Crystal record: BaSr3Sb4H4 (P1)

This crystal was modelled from BaSbH (P1) by replacing 75% of the Ba by Sr in an ordered pattern.

The geometry is from PBEsol (Quantum ESPRESSO, 40 Ry cutoff). Single-point runs followed with the hybrid HSE06 (VASP). Values from the machine-learned potential PET-OMat-S follow a separate relaxation.

Computing times, on virtual CPUs of a shared AMD EPYC server
Method | k-points | One run
PBEsol (Quantum ESPRESSO) | 7×5×5 | 2.9 min on 16 CPUs
HSE06 (VASP) | 6×6×6 | not given
PET-OMat-S | n/a | under 1 s on 1 CPU
One run is the wall time to compute the 12-atom cell from scratch, at fixed geometry with those k-points, plus any analysis of its bands, orbitals and charges, which differs between methods. HSE06 (VASP) takes its exact exchange from every second k-point along each axis.

An atom moved by 0.9 Å as the cell relaxed, so its bonds may not be those that it was built with. Spin-orbit coupling is left out of the properties listed below, though the crystal holds Sb.

Property | Method and value
Band gap (eV) | PBEsol gives 0.00, HSE06 gives 0.40
Formation energy (eV/atom) | PBEsol gives −0.643, PET-OMat-S gives −0.609
Volume per atom (Å³) | PBEsol gives 25.13, PET-OMat-S gives 26.83
Bulk modulus (GPa) | PET-OMat-S gives 30

It has no band gap in PBEsol. r2SCAN in the program VASP has no result, as its relaxation didn't settle in 14 steps.

At 0 K, PET-OMat-S finds no imaginary vibration in a supercell of 24 atoms.

The crystal is triclinic (P1). Its primitive cell in extended XYZ format, in Å:
12
Lattice="2.5929 0.0063 4.5702 -5.213 -6.3724 0.0151 5.1685 -6.3299 0.0024" pbc="T T T"
H -2.091 -6.108 1.643
H 2.17 -6.824 1.575
H -2.497 -6.122 0.94
H 2.462 -6.974 0.831
Sb 5.232 -8.131 2.913
Sb -0.101 -8.165 3.067
Sb 0.079 -4.827 2.948
Sb 5.111 -4.822 3.013
Sr 2.576 -0.125 4.515
Sr 2.583 -6.5 4.565
Sr 2.603 -3.313 1.447
Ba 2.552 -9.661 1.449